Relaxed structures: PdGe

Superlattices of PdGe and PdSi were built with (010) interfaces. Each has n planes of Ge and then n of Si, and n was varied. Each stands free: its atoms and lattice relaxed, so the two kinds of layer share one in-plane lattice. The two pure crystals are given unstrained, in the same structure.

Pd2SiGe (Pmc21), 1 + 1 superlattice, relaxed in r2SCAN (VASP):
{"group": "Pmc2_1", "cell": {"a": 3.497, "b": 6.214, "c": 5.697}, "sites": [["Ge", "2b", 0.5, 0.1748, 0.8208], ["Pd", "2a", 0, 0.0636, 0.4998], ["Pd", "2b", 0.5, 0.4446, 0.496], ["Si", "2a", 0, 0.3255, 0.1834]]}

Pd2SiGe (P21/c), 2 + 2 superlattice, relaxed in r2SCAN (VASP):
{"group": "P2_1/c", "cell": {"a": 6.911, "b": 6.285, "c": 5.701, "beta": 90.05}, "sites": [["Ge", "4e", 0.1238, 0.0798, 0.3168], ["Pd", "4e", 0.1436, 0.69, 0.4961], ["Pd", "4e", 0.3912, 0.1953, 0.0032], ["Si", "4e", 0.3756, 0.5653, 0.1808]]}

Pd2SiGe (P21/c), 2 + 2 superlattice, relaxed in PBEsol (GPAW):
{"group": "P2_1/c", "cell": {"a": 6.857, "b": 6.238, "c": 5.693, "beta": 90.07}, "sites": [["Ge", "4e", 0.1235, 0.0812, 0.3165], ["Pd", "4e", 0.1428, 0.6878, 0.4947], ["Pd", "4e", 0.391, 0.1942, 0.005], ["Si", "4e", 0.3751, 0.5657, 0.1811]]}
